Orthorhombic LiCoPbO4 from first principles

The starting structure is that of LiCrSnO4 (Imma), with Cr replaced by Co, and Sn replaced by Pb.

VASP relaxed the atoms and the lattice in PBE+U, with PBE PAW potentials (Li_sv, O, Co, Pb_d), a 520 eV cutoff, Gaussian smearing of 0.05 eV, U = 3.32 eV on Co d and 5×5×5 k-points along the computed cell's own vectors. r2SCAN was run once at that geometry, with no U, from the same starting spins. The spins are collinear and spin–orbit coupling is left out, so no moment has an orbital part. An atom's moment is the part within a sphere round it, so the atoms' moments needn't add up to the cell's.

Computing times, on virtual CPUs of a shared Intel Xeon server
Method | k-points | Work | Runs | Total CPU time
PBE+U (VASP) | 5×5×5 | 1 cell of 14 atoms, relaxed | 17 | 7.7 h
r2SCAN (VASP) | 5×5×5 | 1 cell of 14 atoms, fixed geometry | 1 | 19 min
A total includes any relaxation, mostly from another method's geometry, and further runs for band edges, spin states, other properties or references, whose cells and meshes can differ.

The PBE+U formation energy is against the pure elements, each relaxed by the same method but with no U on Co. It includes the fitted corrections of Wang et al. (2021) that the Materials Project uses: −0.687 eV for each O and −1.638 eV for each Co. In a test on known compounds, such values lay typically 0.05 eV per atom from measured enthalpies, and over 0.18 in one case of ten. It doesn't show whether the crystal is stable against other compounds.

The crystal is orthorhombic (Imma). Its 14-atom cell in POSCAR format:
LiCoPbO4
1.0
-2.9448 3.3132 4.3221
2.9448 -3.3132 4.3221
2.9448 3.3132 -4.3221
Li O Co Pb
2 8 2 2
Direct
0.361 0.611 0.75
0.639 0.389 0.25
0.8023 0.7495 0.0528
0.1968 0.7495 0.4472
0.8032 0.2505 0.5528
0.1977 0.2505 0.9472
0.2245 0.2236 0.4991
0.2245 0.7254 0.0009
0.7755 0.7764 0.5009
0.7755 0.2746 0.9991
0 0 0.5
0 0.5 0
0 0 0
0.5 0 0.5

Spin moments in μB, in the same order of atoms:
PBE+U: 0.00 0.00 0.00 0.00 0.00 0.00 0.00 0.00 0.00 0.00 0.00 0.00 0.00 0.00
r2SCAN: 0.00 0.00 0.00 0.00 0.00 0.00 0.00 0.00 0.00 0.00 0.00 0.00 0.00 0.00

Net spin moment of the 14-atom cell: PBE+U gives 0.00 μB, r2SCAN gives 0.00 μB
Formation energy: PBE+U gives −1.533 eV/atom
Volume: PBE+U gives 12.05 Å³ per atom

In PBE+U the state given has no atom with a moment of 0.1 μB or more, and a gap at the computed k-points. Its spins started with sizes of 0.6 μB on Co. The crystal was first relaxed from a start with parallel spins, and two other patterns of signs were then tried at that geometry. Both ended with much the same moments as the first. An order that wasn't tried may lie lower. The same was done from high starting moments on Co, which ended 68 meV per atom higher, with up to 3.1 μB on Co. The relaxation kept the symmetry of the atoms and their starting spins. Any distortions of under 0.02 Å were then averaged out.